Relaxed structures: Ba2CuOsO6

In Ba2CuOsO6, every Cu atom was replaced by Co or Ni. Each began in the structure of Ba2CuOsO6, and the atoms and the lattice relaxed within its symmetry.

Ba2CuOsO6 (I4/m), spin-polarized, relaxed in PBEsol (VASP):
{"group": "I4/m", "cell": {"a": 5.557, "c": 8.535}, "sites": [["Ba", "4d", 0, 0.5, 0.25], ["Cu", "2a", 0, 0, 0], ["O", "4e", 0, 0, 0.2746], ["O", "8h", 0.217, 0.7313, 0.5], ["Os", "2b", 0, 0, 0.5]]}

Ba2NiOsO6 (Fm-3m), spin-polarized, relaxed in PBEsol (VASP):
{"group": "Fm-3m", "cell": {"a": 7.976}, "sites": [["Ba", "8c", 0.25, 0.25, 0.25], ["Ni", "4a", 0, 0, 0], ["O", "24e", 0, 0, 0.2567], ["Os", "4b", 0, 0, 0.5]]}
